Relaxed structures: Pb3SnS3Se

In Pb3SnS3Se, every Sn atom was replaced by Zn, Ge, Cd or Hg. Each began in the structure of Pb3SnS3Se, and the atoms and the lattice relaxed within its symmetry.

Pb3SnS3Se (R3m), relaxed in r2SCAN (VASP):
{"group": "R3m", "cell": {"a": 4.232, "c": 41.477}, "sites": [["Pb", "3a", 0, 0, 0.3788], ["Pb", "3a", 0, 0, 0.6231], ["Pb", "3a", 0, 0, 0.8735], ["S", "3a", 0, 0, 0.2475], ["S", "3a", 0, 0, 0.4977], ["S", "3a", 0, 0, 0.753], ["Se", "3a", 0, 0, 0.0003], ["Sn", "3a", 0, 0, 0.1261]]}

Pb3SnS3Se (R3m), relaxed in rSCAN (VASP):
{"group": "R3m", "cell": {"a": 4.22, "c": 41.352}, "sites": [["Pb", "3a", 0, 0, 0.3789], ["Pb", "3a", 0, 0, 0.623], ["Pb", "3a", 0, 0, 0.8736], ["S", "3a", 0, 0, 0.2475], ["S", "3a", 0, 0, 0.4977], ["S", "3a", 0, 0, 0.7529], ["Se", "3a", 0, 0, 0.0002], ["Sn", "3a", 0, 0, 0.1262]]}

Pb3GeS3Se (R3m), unstable to distortion according to a learned potential, relaxed in PBEsol (VASP):
{"group": "R3m", "cell": {"a": 4.099, "c": 40.499}, "sites": [["Ge", "3a", 0, 0, 0.1263], ["Pb", "3a", 0, 0, 0.3821], ["Pb", "3a", 0, 0, 0.6231], ["Pb", "3a", 0, 0, 0.8706], ["S", "3a", 0, 0, 0.2459], ["S", "3a", 0, 0, 0.4931], ["S", "3a", 0, 0, 0.7572], ["Se", "3a", 0, 0, 0.0016]]}

Pb3HgS3Se (R3m), unstable to distortion according to a learned potential, relaxed in rSCAN (VASP):
{"group": "R3m", "cell": {"a": 4.186, "c": 40.471}, "sites": [["Hg", "3a", 0, 0, 0.8743], ["Pb", "3a", 0, 0, 0.1293], ["Pb", "3a", 0, 0, 0.3775], ["Pb", "3a", 0, 0, 0.6192], ["S", "3a", 0, 0, 0.2439], ["S", "3a", 0, 0, 0.5045], ["S", "3a", 0, 0, 0.7532], ["Se", "3a", 0, 0, 0.9983]]}

Pb3GeS3Se (R3m), held on the lattice of Pb3SnS3Se, relaxed in r2SCAN (VASP):
{"group": "R3m", "cell": {"a": 4.231, "c": 41.504}, "sites": [["Ge", "3a", 0, 0, 0.8716], ["Pb", "3a", 0, 0, 0.1267], ["Pb", "3a", 0, 0, 0.3744], ["Pb", "3a", 0, 0, 0.6161], ["S", "3a", 0, 0, 0.2459], ["S", "3a", 0, 0, 0.5087], ["S", "3a", 0, 0, 0.7561], ["Se", "3a", 0, 0, 0.0005]]}

Pb3GeS3Se (R3m), held on the lattice of Pb3SnS3Se, relaxed in PBEsol (VASP):
{"group": "R3m", "cell": {"a": 4.177, "c": 40.928}, "sites": [["Ge", "3a", 0, 0, 0.1271], ["Pb", "3a", 0, 0, 0.3828], ["Pb", "3a", 0, 0, 0.6241], ["Pb", "3a", 0, 0, 0.8717], ["S", "3a", 0, 0, 0.2451], ["S", "3a", 0, 0, 0.4925], ["S", "3a", 0, 0, 0.756], ["Se", "3a", 0, 0, 0.0008]]}
